Relaxed structures: InAlAsSb

Films of InAlAsSb with (11-20) faces were cut to different thicknesses. Each has the bulk's composition, and bare surfaces. Indices refer to the conventional cell of the ordered crystal (R3m). The in-plane lattice was held at the bulk's, and all atoms relaxed.

InAlAsSb (R3m), relaxed in HSE06:
{"group": "R3m", "cell": {"a": 4.33, "c": 42.629}, "sites": [["Al", "3a", 0, 0, 0.0021], ["Al", "3a", 0, 0, 0.7526], ["As", "3a", 0, 0, 0.1852], ["As", "3a", 0, 0, 0.4355], ["In", "3a", 0, 0, 0.2469], ["In", "3a", 0, 0, 0.4979], ["Sb", "3a", 0, 0, 0.6899], ["Sb", "3a", 0, 0, 0.9399]]}

InAlAsSb (R3m), relaxed in PBEsol:
{"group": "R3m", "cell": {"a": 4.318, "c": 42.518}, "sites": [["Al", "3a", 0, 0, 0.2471], ["Al", "3a", 0, 0, 0.9978], ["As", "3a", 0, 0, 0.5646], ["As", "3a", 0, 0, 0.815], ["In", "3a", 0, 0, 0.5022], ["In", "3a", 0, 0, 0.7534], ["Sb", "3a", 0, 0, 0.0601], ["Sb", "3a", 0, 0, 0.3099]]}

The (11-20) surface of InAlAsSb (R3m), 4.3 Å film, relaxed in HSE06:
16
Lattice="14.4279 -0.0003 0 -1.2995 7.3869 0 0 0 15.1592" pbc="T T F"
Sb 11.341 3.462 5.98
Sb 0.784 1.488 6.211
As 7.301 5.398 6.24
As 3.303 7.125 6.533
Al 13.706 3.444 7.201
In 9.735 5.399 7.246
Al 3.193 1.567 7.326
In 5.783 7.204 7.378
In 6.433 3.511 7.782
Al 2.543 5.26 7.833
In 10.385 1.706 7.914
Al 13.057 7.137 7.958
As 3.952 3.431 8.626
As 7.951 1.704 8.919
Sb 0.134 5.181 8.948
Sb 10.691 7.155 9.179

The (11-20) surface of InAlAsSb (R3m), 4.3 Å film, relaxed in PBEsol:
16
Lattice="14.3902 0.0001 0 -1.2959 7.3664 0 0 0 15.1592" pbc="T T F"
Sb 11.317 3.47 5.983
Sb 0.786 1.503 6.191
As 7.285 5.376 6.238
As 3.296 7.102 6.509
Al 13.668 3.434 7.232
Al 3.183 1.553 7.339
In 9.704 5.381 7.271
In 5.764 7.171 7.385
In 6.412 3.488 7.774
Al 2.535 5.236 7.82
In 10.352 1.698 7.889
Al 13.02 7.117 7.927
As 3.944 3.419 8.65
As 7.933 1.693 8.921
Sb 0.138 5.187 8.968
Sb 10.669 7.153 9.176

The (11-20) surface of InAlAsSb (R3m), 4.3 Å film, relaxed in r2SCAN:
16
Lattice="14.4396 0.0002 0 -1.3003 7.3914 0 0 0 15.1592" pbc="T T F"
Sb 11.347 3.461 5.973
Sb 0.783 1.479 6.216
As 7.309 5.414 6.241
As 3.307 7.134 6.551
Al 13.715 3.441 7.193
In 9.743 5.399 7.249
Al 3.196 1.569 7.327
In 5.79 7.213 7.389
In 6.44 3.518 7.771
Al 2.546 5.264 7.833
In 10.393 1.703 7.911
Al 13.065 7.137 7.966
As 3.958 3.438 8.608
As 7.959 1.718 8.918
Sb 0.133 5.175 8.943
Sb 10.697 7.156 9.186

The (11-20) surface of InAlAsSb (R3m), 6.5 Å film, relaxed in HSE06:
24
Lattice="14.4279 -0.0003 0 -1.2995 7.3869 0 0 0 17.3184" pbc="T T F"
Sb 11.235 3.132 6.027
Sb 0.769 1.359 6.227
As 7.103 5.051 6.259
As 3.182 6.976 6.493
In 9.667 5.332 6.753
Al 13.724 3.46 6.882
In 5.762 7.195 6.93
Al 3.261 1.638 7.082
Al 0.217 0.288 8.659
As 7.954 1.614 8.659
In 10.588 2.158 8.659
As 3.936 3.44 8.659
In 6.599 3.926 8.659
Sb 0.124 5.262 8.659
Al 2.779 5.776 8.659
Sb 10.705 7.119 8.659
Al 3.261 1.638 10.236
Al 13.724 3.46 10.436
In 5.762 7.195 10.389
In 9.667 5.332 10.566
As 3.182 6.976 10.825
Sb 0.769 1.359 11.091
As 7.103 5.051 11.06
Sb 11.235 3.132 11.292

The (11-20) surface of InAlAsSb (R3m), 6.5 Å film, relaxed in PBEsol:
24
Lattice="14.3902 0.0001 0 -1.2959 7.3664 0 0 0 17.3184" pbc="T T F"
Sb 11.199 3.11 6.031
Sb 0.765 1.35 6.213
As 7.085 5.027 6.26
As 3.167 6.947 6.481
In 9.643 5.31 6.781
Al 13.682 3.441 6.91
In 5.743 7.165 6.951
Al 3.248 1.626 7.104
Al 0.238 0.328 8.659
As 7.934 1.619 8.659
In 10.561 2.173 8.659
As 3.927 3.444 8.659
In 6.584 3.93 8.659
Sb 0.129 5.266 8.659
Al 2.786 5.778 8.659
Sb 10.692 7.116 8.659
Al 3.248 1.626 10.215
Al 13.682 3.441 10.409
In 5.743 7.165 10.367
In 9.643 5.31 10.537
As 3.167 6.947 10.838
Sb 0.765 1.35 11.106
As 7.085 5.027 11.059
Sb 11.199 3.11 11.288

The (11-20) surface of InAlAsSb (R3m), 6.5 Å film, relaxed in r2SCAN:
24
Lattice="14.4396 0.0002 0 -1.3003 7.3914 0 0 0 17.3184" pbc="T T F"
Sb 11.244 3.134 6.02
Sb 0.773 1.36 6.222
As 7.106 5.054 6.258
As 3.184 6.98 6.496
In 9.672 5.337 6.749
Al 13.738 3.464 6.871
In 5.766 7.2 6.931
Al 3.267 1.637 7.079
Al 0.217 0.289 8.659
As 7.961 1.62 8.659
In 10.596 2.17 8.659
As 3.939 3.437 8.659
In 6.604 3.932 8.659
Sb 0.123 5.26 8.659
Al 2.785 5.775 8.659
Sb 10.712 7.126 8.659
Al 3.267 1.637 10.239
Al 13.738 3.464 10.448
In 5.766 7.2 10.387
In 9.672 5.337 10.57
As 3.184 6.98 10.822
Sb 0.773 1.36 11.096
As 7.106 5.054 11.061
Sb 11.244 3.134 11.299

The (11-20) surface of InAlAsSb (R3m), 8.6 Å film, relaxed in HSE06:
32
Lattice="14.4279 -0.0003 0 -1.2995 7.3869 0 0 0 19.4777" pbc="T T F"
Sb 11.266 3.167 5.885
Sb 0.795 1.368 6.195
As 7.075 5.053 6.218
As 3.17 6.966 6.582
In 9.632 5.249 6.805
Al 13.703 3.404 6.95
In 5.732 7.127 7.1
Al 3.217 1.583 7.261
In 10.523 2.035 8.388
Al 0.133 0.156 8.487
In 6.571 3.834 8.522
Al 2.75 5.681 8.645
As 7.923 1.555 8.742
Sb 0.101 5.187 8.727
Sb 10.645 7.038 8.682
As 3.926 3.385 8.767
As 7.273 5.248 10.736
As 3.276 7.078 10.71
Sb 0.751 1.494 10.751
Al 3.4 1.988 10.833
Sb 11.295 3.345 10.795
In 7.221 0.14 10.956
Al -0.517 3.849 10.991
In 9.874 5.729 11.09
Al 2.567 5.277 12.217
In 6.382 3.433 12.378
Al 13.054 7.097 12.527
In 10.282 1.555 12.673
As 3.82 3.273 12.895
As 7.724 1.36 13.26
Sb 0.145 5.061 13.282
Sb 10.616 6.861 13.593

The (11-20) surface of InAlAsSb (R3m), 8.6 Å film, relaxed in PBEsol:
32
Lattice="14.3902 0.0001 0 -1.2959 7.3664 0 0 0 19.4777" pbc="T T F"
Sb 11.236 3.154 5.883
Sb 0.793 1.362 6.181
As 7.053 5.032 6.224
As 3.157 6.945 6.579
In 9.602 5.217 6.84
Al 13.658 3.379 6.984
In 5.714 7.095 7.134
Al 3.198 1.57 7.296
In 10.5 2.036 8.381
Al 0.138 0.172 8.479
In 6.557 3.829 8.529
Sb 0.104 5.182 8.737
Al 2.752 5.677 8.651
Sb 10.621 7.021 8.696
As 7.909 1.558 8.751
As 3.919 3.39 8.775
Sb 0.752 1.499 10.741
As 7.261 5.241 10.726
As 3.271 7.073 10.703
Al 3.399 1.994 10.827
Sb 11.269 3.337 10.782
In 7.205 0.146 10.948
Al -0.51 3.855 10.999
In 9.852 5.719 11.097
Al 2.55 5.253 12.182
In 6.362 3.412 12.344
Al 13.011 7.062 12.494
In 10.25 1.533 12.638
As 3.805 3.261 12.899
As 7.701 1.349 13.254
Sb 0.145 5.045 13.296
Sb 10.588 6.837 13.594

The (11-20) surface of InAlAsSb (R3m), 8.6 Å film, relaxed in r2SCAN:
32
Lattice="14.4396 0.0002 0 -1.3003 7.3914 0 0 0 19.4777" pbc="T T F"
Sb 11.273 3.165 5.875
Sb 0.797 1.366 6.193
As 7.076 5.054 6.217
As 3.176 6.972 6.591
In 9.635 5.248 6.798
Al 13.716 3.408 6.931
In 5.74 7.131 7.101
Al 3.226 1.588 7.247
In 10.531 2.044 8.388
Al 0.133 0.156 8.49
In 6.575 3.839 8.525
Al 2.755 5.683 8.648
As 7.93 1.561 8.741
Sb 0.101 5.186 8.715
Sb 10.652 7.044 8.675
As 3.927 3.384 8.76
As 7.28 5.256 10.737
As 3.276 7.079 10.717
Sb 0.751 1.49 10.762
Al 3.406 1.987 10.83
Sb 11.302 3.349 10.803
In 7.225 0.143 10.953
Al -0.517 3.851 10.988
In 9.881 5.74 11.09
Al 2.576 5.284 12.231
In 6.39 3.436 12.376
Al 13.066 7.104 12.547
In 10.286 1.553 12.68
As 3.826 3.276 12.886
As 7.726 1.358 13.26
Sb 0.147 5.061 13.285
Sb 10.623 6.861 13.603

The (11-20) surface of InAlAsSb (R3m), 10.8 Å film, relaxed in HSE06:
40
Lattice="14.4279 -0.0003 0 -1.2995 7.3869 0 0 0 21.6369" pbc="T T F"
Sb 11.255 3.103 5.877
Sb 0.803 1.345 6.222
As 7.033 4.984 6.245
As 3.137 6.937 6.65
In 9.611 5.201 6.707
Al 13.698 3.388 6.909
In 5.709 7.084 7.062
Al 3.208 1.575 7.299
In 10.515 2.012 8.41
Al 0.149 0.147 8.531
Sb 10.654 7.026 8.52
In 6.551 3.822 8.597
As 7.911 1.542 8.66
Sb 0.108 5.182 8.658
Al 2.747 5.674 8.739
As 3.917 3.379 8.808
In 7.224 0.131 10.818
Sb 0.76 1.446 10.818
Al 3.419 1.952 10.818
Sb 11.246 3.292 10.818
Al -0.572 3.776 10.818
As 7.194 5.177 10.818
In 9.798 5.675 10.818
As 3.262 7.02 10.818
As 3.917 3.379 12.829
Al 2.747 5.674 12.898
As 7.911 1.542 12.977
In 6.551 3.822 13.039
Sb 0.108 5.182 12.978
Al 0.149 0.147 13.106
Sb 10.654 7.026 13.117
In 10.515 2.012 13.227
Al 3.208 1.575 14.338
In 5.709 7.084 14.575
Al 13.698 3.388 14.728
In 9.611 5.201 14.93
As 3.137 6.937 14.987
Sb 0.803 1.345 15.415
As 7.033 4.984 15.392
Sb 11.255 3.103 15.76

The (11-20) surface of InAlAsSb (R3m), 10.8 Å film, relaxed in PBEsol:
40
Lattice="14.3902 0.0001 0 -1.2959 7.3664 0 0 0 21.6369" pbc="T T F"
Sb 11.218 3.079 5.885
Sb 0.798 1.334 6.216
As 7.011 4.962 6.256
In 9.582 5.169 6.741
As 3.121 6.915 6.651
Al 13.65 3.36 6.944
In 5.689 7.053 7.099
Al 3.186 1.561 7.338
In 10.489 2.014 8.417
Al 0.157 0.161 8.534
Sb 10.632 7.01 8.526
In 6.537 3.818 8.608
As 7.894 1.546 8.669
Sb 0.113 5.175 8.659
Al 2.75 5.668 8.748
As 3.911 3.383 8.815
In 7.207 0.135 10.818
Sb 0.769 1.449 10.818
Al 3.424 1.956 10.818
Sb 11.218 3.286 10.818
Al -0.566 3.773 10.818
As 7.176 5.167 10.818
In 9.771 5.665 10.818
As 3.257 7.011 10.818
As 3.911 3.383 12.822
Al 2.75 5.668 12.889
As 7.894 1.546 12.967
In 6.537 3.818 13.029
Sb 0.113 5.175 12.978
Al 0.157 0.161 13.103
Sb 10.632 7.01 13.111
In 10.489 2.014 13.22
Al 3.186 1.561 14.299
In 5.689 7.053 14.538
Al 13.65 3.36 14.693
In 9.582 5.169 14.895
As 3.121 6.915 14.985
Sb 0.798 1.334 15.421
As 7.011 4.962 15.381
Sb 11.218 3.079 15.752

The (11-20) surface of InAlAsSb (R3m), 10.8 Å film, relaxed in r2SCAN:
40
Lattice="14.4396 0.0002 0 -1.3003 7.3914 0 0 0 21.6369" pbc="T T F"
Sb 11.265 3.102 5.866
Sb 0.807 1.346 6.215
As 7.035 4.984 6.245
In 9.614 5.199 6.701
As 3.142 6.943 6.655
Al 13.712 3.392 6.894
In 5.716 7.087 7.065
Al 3.217 1.578 7.288
In 10.523 2.019 8.406
Al 0.149 0.147 8.528
Sb 10.662 7.031 8.513
In 6.554 3.827 8.599
As 7.918 1.548 8.66
Sb 0.108 5.182 8.651
Al 2.753 5.677 8.739
As 3.918 3.378 8.805
In 7.227 0.134 10.818
Sb 0.76 1.446 10.818
Al 3.424 1.953 10.818
Sb 11.254 3.297 10.818
Al -0.572 3.779 10.818
As 7.198 5.185 10.818
In 9.802 5.684 10.818
As 3.262 7.023 10.818
As 3.918 3.378 12.832
Al 2.753 5.677 12.897
As 7.918 1.548 12.977
In 6.554 3.827 13.037
Sb 0.108 5.182 12.986
Al 0.149 0.147 13.109
Sb 10.662 7.031 13.124
In 10.523 2.019 13.231
Al 3.217 1.578 14.349
In 5.716 7.087 14.572
Al 13.712 3.392 14.743
In 9.614 5.199 14.936
As 3.142 6.943 14.982
Sb 0.807 1.346 15.422
As 7.035 4.984 15.392
Sb 11.265 3.102 15.771
